Relaxed structures: CeTe3

Biaxial strain was applied to a sheet of CeTe3 in its plane. Positive strain is tensile. Only the atoms relaxed in the strained cells.

A sheet of CeTe3, spin-polarized, relaxed in LDA (VASP):
8
Lattice="4.3309 0 0 0 4.3309 0 0 0 22.0121" pbc="T T F"
Te 3.988 1.083 6.555
Te 1.823 3.248 6.555
Ce 3.988 3.248 8.96
Te 1.823 1.083 9.835
Te 3.988 3.248 12.178
Ce 1.823 1.083 13.052
Te 3.988 1.083 15.457
Te 1.823 3.248 15.457

A sheet of CeTe3, -2% biaxial strain in its plane, spin-polarized, relaxed in LDA (VASP):
8
Lattice="4.2444 0 0 0 4.2444 0 0 0 22.0121" pbc="T T F"
Te 3.909 1.061 6.492
Te 1.786 3.183 6.492
Ce 3.909 3.183 8.919
Te 1.786 1.061 9.839
Te 3.909 3.183 12.173
Ce 1.786 1.061 13.093
Te 3.909 1.061 15.52
Te 1.786 3.183 15.52

A sheet of CeTe3, -1% biaxial strain in its plane, spin-polarized, relaxed in LDA (VASP):
8
Lattice="4.2877 0 0 0 4.2877 0 0 0 22.0121" pbc="T T F"
Te 3.948 1.072 6.524
Te 1.805 3.216 6.524
Ce 3.948 3.216 8.941
Te 1.805 1.072 9.836
Te 3.948 3.216 12.176
Ce 1.805 1.072 13.071
Te 3.948 1.072 15.488
Te 1.805 3.216 15.488

A sheet of CeTe3, +1% biaxial strain in its plane, spin-polarized, relaxed in LDA (VASP):
8
Lattice="4.3743 0 0 0 4.3743 0 0 0 22.0121" pbc="T T F"
Te 4.028 1.094 6.585
Te 1.841 3.281 6.585
Ce 4.028 3.281 8.977
Te 1.841 1.094 9.834
Te 4.028 3.281 12.178
Ce 1.841 1.094 13.035
Te 4.028 1.094 15.427
Te 1.841 3.281 15.427

A sheet of CeTe3, +2% biaxial strain in its plane, spin-polarized, relaxed in LDA (VASP):
8
Lattice="4.4176 0 0 0 4.4176 0 0 0 22.0121" pbc="T T F"
Te 4.068 1.104 6.614
Te 1.859 3.313 6.614
Ce 4.068 3.313 8.991
Te 1.859 1.104 9.834
Te 4.068 3.313 12.178
Ce 1.859 1.104 13.021
Te 4.068 1.104 15.398
Te 1.859 3.313 15.398
